Computed properties of MoCo4Ga3 (I4/mmm)

This crystal was derived from TaCo4Ga3 (I4/mmm) by replacing Ta by Mo.

VASP relaxed the cell in PBEsol, with PBE PAW potentials (Co, Ga_d, Mo_sv), a 500 eV cutoff, Gaussian smearing of 0.1 eV. A copy was also relaxed with the machine-learned potential PET-OMat-S.

Computing times, on virtual CPUs of a shared Intel Xeon server
Method | k-points | One run
PBEsol (VASP) | 9×9×9 | not given
mBEEF (VASP) | 9×9×9 | not given
rSCAN (GPAW) | 9×9×9 | 11 min on 8 CPUs
PET-OMat-S | n/a | under 1 s on 1 CPU
PBEsol+DMFT (w2dynamics) | 10×10×10 | not given
One run is the wall time to compute the 8-atom cell from scratch, at fixed geometry with those k-points, plus any analysis of its bands, orbitals and charges, which differs between methods. DMFT's k-points and times are for primitive cells, which can have fewer atoms, and one run covers its bands and all the iterations of its loop.

The anisotropy is the energy with the spins across an axis, as a mean over such directions, less that with them along it. Here that axis is the crystal's main axis of symmetry. It is the spin-orbit part alone, with no dipolar or shape energy, for a perfectly ordered crystal at 0 K, from the magnetic force theorem on a finer k-mesh than the one listed (in the first method, 16×16×16). In tests on 17 metals, PBEsol gave the measured sign for 16, but came within a factor of two for only 10. Bulk MoCo4Ga3 was computed with parallel spins. At its relaxed geometry under PBEsol, one antiparallel start ends about 55 meV per magnetic atom higher, and no other order was tried.

The crystal is tetragonal (I4/mmm). Its primitive cell in extended XYZ format, in Å:
8
Lattice="0 -4.0873 0 -4.0873 0 0 2.0437 -2.0437 -5.7142" pbc="T T T"
Co -2.044 -4.087 -4.281
Co 0 -2.044 -1.433
Co 0 -2.044 -4.281
Co -2.044 -4.087 -1.433
Ga -2.044 -2.044 0
Ga -2.044 -2.044 -2.877
Ga 0 -4.087 -2.837
Mo 0 0 0

At 0 K, PET-OMat-S finds no imaginary vibration in a supercell of 64 atoms.

Property | PBEsol | PET-OMat-S
Formation energy (eV/atom) | −0.235 | −0.173
Spin moment per atom (μB) | 0.39 | n/a
Volume per atom (Å³) | 11.93 | 12.49
Magnetocrystalline anisotropy (positive for an easy axis), in meV/atom | 0.025 | n/a

It has no band gap in PBEsol, and the states at the Fermi level are mainly Co d and Mo d. Dynamical mean-field theory (PBEsol+DMFT in w2dynamics; U = 7.3 eV and J = 0.88 eV on Co d; U = 3.2 eV and J = 0.53 eV on Mo d) describes the paramagnet at 600 K. Such results depend on U and J. The paramagnet is a Fermi liquid. It has a mass enhancement of 1.8 and no large unscreened d moment.